Crystal record: Hg4MgTl3 (Im-3m)

This crystal was built from HgTl (Pm-3m) by replacing 25% of the Tl by Mg in an ordered pattern.

Method
The geometry is from PBEsol (VASP, 450 eV cutoff) under symmetry constraints. Values from the machine-learned potential PET-OMAD-S follow a separate relaxation.

Computing times, on virtual CPUs of a shared Intel Xeon server
Method | k-points | One run
PBEsol (VASP) | 7×7×7 | 75 s on 1 CPU
SCAN (VASP) | 7×7×7 | 4.9 min on 1 CPU
PET-OMAD-S | n/a | under 1 s on 1 CPU
One run is the wall time to compute the 8-atom cell from scratch, at fixed geometry with those k-points, plus any analysis of its bands, orbitals and charges, which differs between methods.

The density of states is a broadened average over interpolated bands, and can be 20% or more from the value at the Fermi level itself.

Properties
Formation energy (eV/atom): PBEsol gives −0.057, PET-OMAD-S gives −0.042
Volume per atom (Å³): PBEsol gives 25.18, PET-OMAD-S gives 25.14
Density of states within 0.4 eV of E_F (states/eV per atom): PBEsol gives 0.40

It has no band gap in PBEsol.

Stability
At 0 K, PBEsol finds almost no stiffness against one strain. Its PBEsol energy of mixing from HgTl and HgMg in the Pm-3m structure is +35 meV/atom.

Structure
The crystal is cubic (Im-3m). Its primitive cell in JSON:
{"lattice_angstrom": [[3.693, 3.693, 3.693], [-3.693, 3.693, -3.693], [-3.693, -3.693, 3.693]], "species": ["Hg", "Hg", "Hg", "Hg", "Mg", "Tl", "Tl", "Tl"], "fractional": [[0.0, 0.0, 0.0], [0.0, 0.5, 0.5], [0.5, 0.0, 0.5], [0.5, 0.5, 0.0], [0.5, 0.0, 0.0], [0.5, 0.5, 0.5], [0.0, 0.0, 0.5], [0.0, 0.5, 0.0]]}